Co3Pd2Si10 (C2/m)

Co3Pd2Si10 was built from Co3Ni2Si10 (R-3m; itself made from CoSi2 by substitution) by replacing Ni by Pd.

PBEsol: plane-wave DFT, gave the structure
MACE-MPA-0: machine-learned potential, relaxed for itself
r2SCAN: meta-GGA DFT, relaxed for itself

Computing times, on virtual CPUs of a shared Intel Xeon (Granite Rapids) server
Method | k-points | One run
PBEsol | 10×10×2 | 2.5 min on 1 CPU
r2SCAN | 10×10×2 | 89 s on 2 CPUs
MACE-MPA-0 | n/a | under 1 s on 1 CPU
One run is the wall time to compute the 15-atom cell from scratch, at fixed geometry with those k-points, plus any analysis of its bands, orbitals and charges, which differs between methods.

The relaxed crystal lies within 0.1 Å of the higher symmetry R-3m. In a test of crystals so near a higher symmetry, about one in twenty had stopped over 1 meV per atom short of its minimum. The density of states is a broadened average over interpolated bands, and can be 20% or more from the value at the Fermi level itself. The properties listed below are for a state with no moment on Co.

The crystal is monoclinic (C2/m). Its primitive cell in fractional coordinates:
a, b, c = 3.836, 3.836, 16.28 Å; α, β, γ = 96.91°, 96.91°, 59.93°
Si 0.6508 0.6508 0.9525
Si 0.3492 0.3492 0.0475
Si 0.2552 0.2552 0.766
Si 0.9541 0.9541 0.8624
Si 0.8485 0.8485 0.5452
Si 0.5467 0.5467 0.6403
Si 0.4533 0.4533 0.3597
Si 0.1515 0.1515 0.4548
Si 0.0459 0.0459 0.1376
Si 0.7448 0.7448 0.234
Co 0.6984 0.6984 0.0952
Co 0.3016 0.3016 0.9048
Co 0.5 0.5 0.5
Pd 0.9009 0.9009 0.703
Pd 0.0991 0.0991 0.297

Method | Formation energy (eV/atom) | Volume per atom (Å³) | Bulk modulus (GPa) | Density of states within 0.4 eV of E_F (states/eV per atom)
PBEsol | −0.476 | 13.69 | n/a | 0.23
MACE-MPA-0 | −0.368 | 14.20 | 173 | n/a
r2SCAN | −0.323 | 13.70 | n/a | 0.21

It has no band gap in PBEsol.

At 0 K, MACE-MPA-0 finds no imaginary vibration in a supercell of 60 atoms.